Relaxed structures: Rb3K2LiBi2

In Rb3K2LiBi2, a fraction x of the Rb atoms was replaced by Cs. Every composition used one cell of 8 atoms with 3 of these sites, and the atoms and the lattice relaxed.

Rb3K2LiBi2 (R-3m), relaxed in mBEEF (VASP):
{"group": "R-3m", "cell": {"a": 6.265, "c": 29.933}, "sites": [["Bi", "6c", 0, 0, 0.4105], ["K", "6c", 0, 0, 0.2843], ["Li", "3b", 0, 0, 0.5], ["Rb", "3a", 0, 0, 0], ["Rb", "6c", 0, 0, 0.1321]]}

Rb3K2LiBi2 (R-3m), relaxed in TPSS (VASP):
{"group": "R-3m", "cell": {"a": 6.291, "c": 30.187}, "sites": [["Bi", "6c", 0, 0, 0.4098], ["K", "6c", 0, 0, 0.2839], ["Li", "3b", 0, 0, 0.5], ["Rb", "3a", 0, 0, 0], ["Rb", "6c", 0, 0, 0.1316]]}

Rb3K2LiBi2 (R-3m), relaxed in rev-vdW-DF2 (CP2K):
{"group": "R-3m", "cell": {"a": 6.269, "c": 30.135}, "sites": [["Bi", "6c", 0, 0, 0.4089], ["K", "6c", 0, 0, 0.2836], ["Li", "3b", 0, 0, 0.5], ["Rb", "3a", 0, 0, 0], ["Rb", "6c", 0, 0, 0.1314]]}

CsRb2K2LiBi2 (R-3m), relaxed in PBEsol (our DFT code):
{"group": "R-3m", "cell": {"a": 6.192, "c": 29.861}, "sites": [["Bi", "6c", 0, 0, 0.4098], ["Cs", "3a", 0, 0, 0], ["K", "6c", 0, 0, 0.2829], ["Li", "3b", 0, 0, 0.5], ["Rb", "6c", 0, 0, 0.1312]]}

CsRb2K2LiBi2 (R-3m), relaxed in r2SCAN (our DFT code):
{"group": "R-3m", "cell": {"a": 6.266, "c": 30.114}, "sites": [["Bi", "6c", 0, 0, 0.4106], ["Cs", "3a", 0, 0, 0], ["K", "6c", 0, 0, 0.2837], ["Li", "3b", 0, 0, 0.5], ["Rb", "6c", 0, 0, 0.1318]]}

CsRb2K2LiBi2 (R-3m), relaxed in mBEEF (VASP):
{"group": "R-3m", "cell": {"a": 6.309, "c": 30.176}, "sites": [["Bi", "6c", 0, 0, 0.4113], ["Cs", "3a", 0, 0, 0], ["K", "6c", 0, 0, 0.2829], ["Li", "3b", 0, 0, 0.5], ["Rb", "6c", 0, 0, 0.1329]]}

CsRb2K2LiBi2 (R-3m), relaxed in TPSS (VASP):
{"group": "R-3m", "cell": {"a": 6.325, "c": 30.355}, "sites": [["Bi", "6c", 0, 0, 0.4105], ["Cs", "3a", 0, 0, 0], ["K", "6c", 0, 0, 0.2829], ["Li", "3b", 0, 0, 0.5], ["Rb", "6c", 0, 0, 0.1323]]}

CsRb2K2LiBi2 (R-3m), relaxed in rev-vdW-DF2 (CP2K):
{"group": "R-3m", "cell": {"a": 6.306, "c": 30.339}, "sites": [["Bi", "6c", 0, 0, 0.4097], ["Cs", "3a", 0, 0, 0], ["K", "6c", 0, 0, 0.2826], ["Li", "3b", 0, 0, 0.5], ["Rb", "6c", 0, 0, 0.1317]]}

Cs2RbK2LiBi2 (R3m), relaxed in PBEsol (our DFT code):
{"group": "R3m", "cell": {"a": 6.237, "c": 29.848}, "sites": [["Bi", "3a", 0, 0, 0.4076], ["Bi", "3a", 0, 0, 0.5882], ["Cs", "3a", 0, 0, 0.0016], ["Cs", "3a", 0, 0, 0.1355], ["K", "3a", 0, 0, 0.2834], ["K", "3a", 0, 0, 0.7156], ["Li", "3a", 0, 0, 0.4979], ["Rb", "3a", 0, 0, 0.8702]]}

Cs2RbK2LiBi2 (R3m), relaxed in r2SCAN (our DFT code):
{"group": "R3m", "cell": {"a": 6.323, "c": 30.099}, "sites": [["Bi", "3a", 0, 0, 0.4127], ["Bi", "3a", 0, 0, 0.592], ["Cs", "3a", 0, 0, 0.8631], ["Cs", "3a", 0, 0, 0.9983], ["K", "3a", 0, 0, 0.2854], ["K", "3a", 0, 0, 0.7159], ["Li", "3a", 0, 0, 0.5024], ["Rb", "3a", 0, 0, 0.1302]]}

Cs3K2LiBi2 (R-3m), relaxed in PBEsol (our DFT code):
{"group": "R-3m", "cell": {"a": 6.281, "c": 29.762}, "sites": [["Bi", "6c", 0, 0, 0.4095], ["Cs", "3a", 0, 0, 0], ["Cs", "6c", 0, 0, 0.1348], ["K", "6c", 0, 0, 0.2848], ["Li", "3b", 0, 0, 0.5]]}

Cs3K2LiBi2 (R-3m), relaxed in r2SCAN (our DFT code):
{"group": "R-3m", "cell": {"a": 6.38, "c": 30.018}, "sites": [["Bi", "6c", 0, 0, 0.4101], ["Cs", "3a", 0, 0, 0], ["Cs", "6c", 0, 0, 0.1359], ["K", "6c", 0, 0, 0.2857], ["Li", "3b", 0, 0, 0.5]]}

Cs3K2LiBi2 (R-3m), relaxed in mBEEF (VASP):
{"group": "R-3m", "cell": {"a": 6.446, "c": 30.198}, "sites": [["Bi", "6c", 0, 0, 0.4108], ["Cs", "3a", 0, 0, 0], ["Cs", "6c", 0, 0, 0.1355], ["K", "6c", 0, 0, 0.2857], ["Li", "3b", 0, 0, 0.5]]}

Cs3K2LiBi2 (R-3m), relaxed in TPSS (VASP):
{"group": "R-3m", "cell": {"a": 6.428, "c": 30.31}, "sites": [["Bi", "6c", 0, 0, 0.4101], ["Cs", "3a", 0, 0, 0], ["Cs", "6c", 0, 0, 0.1353], ["K", "6c", 0, 0, 0.285], ["Li", "3b", 0, 0, 0.5]]}

Cs3K2LiBi2 (R-3m), relaxed in rev-vdW-DF2 (CP2K):
{"group": "R-3m", "cell": {"a": 6.411, "c": 30.222}, "sites": [["Bi", "6c", 0, 0, 0.4093], ["Cs", "3a", 0, 0, 0], ["Cs", "6c", 0, 0, 0.1357], ["K", "6c", 0, 0, 0.2846], ["Li", "3b", 0, 0, 0.5]]}
